Trigonal RbLaIn2Cl6 from first principles

RbLaIn2Cl6 was built from RbScIn2Cl6 (R3) by replacing Sc by La.

How was it computed?
We optimised the atoms and lattice with plane-wave PBEsol in our DFT code, keeping the symmetry. For comparison we relaxed it with the hybrid HSE06 (our DFT code) and the machine-learned potential SevenNet-l3i5.

Computing times, on virtual CPUs of a shared AMD EPYC server
Method | k-points | One run
PBEsol (our DFT code) | 4×4×4 | 43 s on 1 CPU
mBEEF (VASP) | 4×4×4 | not given
DD-r2SCANH (VASP) | 2×2×2 | not given
HSE06 (our DFT code) | 2×2×2 | 57 s on 1 CPU
SevenNet-l3i5 | n/a | under 1 s on 1 CPU
One run is the wall time to compute the 10-atom cell from scratch, at fixed geometry with those k-points, plus any analysis of its bands, orbitals and charges, which differs between methods. One run of DD-r2SCANH (VASP) leaves out the run for its permittivity. Semilocal runs correct the energies, forces and stresses of HSE06 (our DFT code) for a coarse k-mesh, and a single run's time leaves them out.

The HSE06 k-mesh is coarse, which can put its gap about 0.05 eV off.

Where are the atoms?
The crystal is trigonal (R3). Its primitive cell in extended XYZ format, in Å:
10
Lattice="3.9263 2.2668 6.573 -3.9263 2.2668 6.573 0 -4.5337 6.573" pbc="T T T"
Cl -0.889 -2.253 8.637
Cl -1.507 1.897 8.637
Cl 2.396 0.356 8.637
Cl 0.983 -1.839 11.816
Cl -2.084 0.068 11.816
Cl 1.101 1.771 11.816
La 0 0 9.953
Rb 0 0 19.574
In 0 0 14.027
In 0 0 4.025

What is known of its stability?
At 0 K, PBEsol finds no imaginary vibration at the zone centre, though SevenNet-l3i5 finds almost no stiffness against one strain.

What does the calculation predict?
Property | Method and value
Band gap (eV) | PBEsol gives 3.07, HSE06 gives 4.50
Formation energy (eV/atom) | PBEsol gives −1.686, HSE06 gives −1.813, SevenNet-l3i5 gives −1.732
Volume per atom (Å³) | PBEsol gives 35.10, HSE06 gives 37.89, SevenNet-l3i5 gives 40.70
Mean static permittivity | PBEsol gives 12.1
Bulk modulus (GPa) | PBEsol gives 13, HSE06 gives 10

In PBEsol the valence edge is mainly In s and Cl p; the conduction edge is mainly La f. Local-orbital WC in the program SIESTA has no result, as its relaxation didn't settle in 14 steps. Local-orbital LDA in the program CP2K has no result, as its relaxation didn't settle in 14 steps.